Relaxed structures: GdCoC

In GdCoC, one C atom in 8 was replaced by B or N. All runs used one cell of 24 atoms, in which the atoms and the lattice relaxed.

GdCoC (P42/mmc), spin-polarized, relaxed in PBEsol:
{"group": "P4_2/mmc", "cell": {"a": 3.585, "c": 6.972}, "sites": [["C", "2c", 0, 0.5, 0], ["Co", "2b", 0.5, 0.5, 0], ["Gd", "2e", 0, 0, 0.25]]}

B substituting for C in GdCoC (P42/mmc), 1 in 8, spin-polarized, relaxed in PBEsol (doubtful):
{"group": "Immm", "cell": {"a": 7.175, "b": 7.259, "c": 13.92}, "sites": [["B", "2b", 0, 0.5, 0.5], ["C", "2a", 0, 0, 0], ["C", "2c", 0, 0, 0.5], ["C", "2d", 0, 0.5, 0], ["C", "8k", 0.25, 0.25, 0.25], ["Co", "4g", 0, 0.25, 0], ["Co", "4h", 0, 0.246, 0.5], ["Co", "8l", 0, 0.2516, 0.254], ["Gd", "8m", 0.2446, 0, 0.127], ["Gd", "8m", 0.2493, 0.5, 0.1251]]}

B substituting for C in GdCoC (P42/mmc), 1 in 8, spin-polarized, relaxed in r2SCAN:
{"group": "Immm", "cell": {"a": 7.278, "b": 7.352, "c": 14.145}, "sites": [["B", "2b", 0, 0.5, 0.5], ["C", "2a", 0, 0, 0], ["C", "2c", 0, 0, 0.5], ["C", "2d", 0, 0.5, 0], ["C", "8k", 0.25, 0.25, 0.25], ["Co", "4g", 0, 0.2496, 0], ["Co", "4h", 0, 0.2464, 0.5], ["Co", "8l", 0, 0.2511, 0.2509], ["Gd", "8m", 0.2457, 0, 0.1272], ["Gd", "8m", 0.2498, 0.5, 0.125]]}

N substituting for C in GdCoC (P42/mmc), 1 in 8, spin-polarized, relaxed in PBEsol:
{"group": "Immm", "cell": {"a": 7.139, "b": 7.16, "c": 13.921}, "sites": [["C", "2b", 0, 0.5, 0.5], ["C", "2c", 0, 0, 0.5], ["C", "2d", 0, 0.5, 0], ["C", "8k", 0.25, 0.25, 0.25], ["Co", "4e", 0.2459, 0.5, 0.5], ["Co", "4f", 0.2499, 0, 0.5], ["Co", "8m", 0.2488, 0.5, 0.2492], ["Gd", "8l", 0, 0.2468, 0.1238], ["Gd", "8l", 0, 0.2488, 0.3744], ["N", "2a", 0, 0, 0]]}

N substituting for C in GdCoC (P42/mmc), 1 in 8, spin-polarized, relaxed in r2SCAN:
{"group": "Immm", "cell": {"a": 7.252, "b": 7.266, "c": 14.04}, "sites": [["C", "2b", 0, 0.5, 0.5], ["C", "2c", 0, 0, 0.5], ["C", "2d", 0, 0.5, 0], ["C", "8k", 0.25, 0.25, 0.25], ["Co", "4g", 0, 0.2539, 0], ["Co", "4h", 0, 0.25, 0.5], ["Co", "8l", 0, 0.2522, 0.2498], ["Gd", "8m", 0.2461, 0, 0.1236], ["Gd", "8m", 0.2491, 0, 0.3746], ["N", "2a", 0, 0, 0]]}
